Trigonal Ti3Ag3Pt2 from first principles

This crystal was modelled from Mn3Pt (Pm-3m) by replacing Mn by Ti, then making a 1 + 1 superlattice of Ti and Ag (111) planes.

Method
Structure relaxed by r2SCAN in the program VASP. Also run on that structure: the hybrid HSE06 (VASP). Relaxed separately: PBEsol (VASP) and the machine-learned potential PET-MAD-S 1.6.

Computing times, on virtual CPUs of a shared Intel Xeon server
Method | k-points | One run
r2SCAN (VASP) | 8×8×8 | not given
r2SCAN (GPAW) | 8×8×8 | 2.8 min on 8 CPUs
PBEsol (VASP) | 8×8×8 | not given
mBEEF (VASP) | 8×8×8 | not given
MS2 (GPAW) | 8×8×8 | 5.1 min on 8 CPUs
HSE06 (VASP) | 8×8×8 | not given
PET-MAD-S 1.6 | n/a | under 1 s on 1 CPU
PBEsol+DMFT (w2dynamics) | 8×8×8 | not given
One run is the wall time to compute the 8-atom cell from scratch, at fixed geometry with those k-points, plus any analysis of its bands, orbitals and charges, which differs between methods. HSE06 (VASP) takes its exact exchange from every second k-point along each axis. DMFT's k-points and times are for primitive cells, which can have fewer atoms, and one run covers its bands and all the iterations of its loop.

HSE06 tends to make a metal's bands too wide and its moments too large, so a GGA is often nearer to measurement. The density of states is a broadened average over interpolated bands, and can be 20% or more from the value at the Fermi level itself.

Properties
Method | Formation energy (eV/atom) | Volume per atom (Å³) | Bulk modulus (GPa) | Density of states within 0.4 eV of E_F (states/eV per atom)
r2SCAN | −0.212 | 16.26 | n/a | 1.01
HSE06 | n/a | n/a | n/a | 0.68
PBEsol | −0.217 | 15.78 | n/a | 1.07
PET-MAD-S 1.6 | −0.253 | 16.10 | 143 | n/a

It has no band gap in r2SCAN, and the states at the Fermi level are mainly Ti d. It has none in HSE06 either. Dynamical mean-field theory (PBEsol+DMFT in w2dynamics; U = 3.7 eV and J = 0.57 eV on Ti d) describes the paramagnet at 600 K. Such results depend on U and J. The paramagnet is a Fermi liquid. It has a mass enhancement of 1.3 and no large unscreened d moment.

Stability
At 0 K, PET-MAD-S 1.6 finds no imaginary vibration in a supercell of 64 atoms.

Structure
The crystal is trigonal (R-3m). Its primitive cell in extended XYZ format, in Å:
8
Lattice="5.6796 0 0 -2.8398 4.9187 0 2.8398 -1.6396 4.6555" pbc="T T T"
Ag 1.42 2.459 0
Ag 2.84 0 0
Ag -1.42 2.459 0
Ti 1.42 -0.82 2.328
Ti 0 1.64 2.328
Ti 4.26 -0.82 2.328
Pt 0 0 0
Pt 2.84 1.64 2.328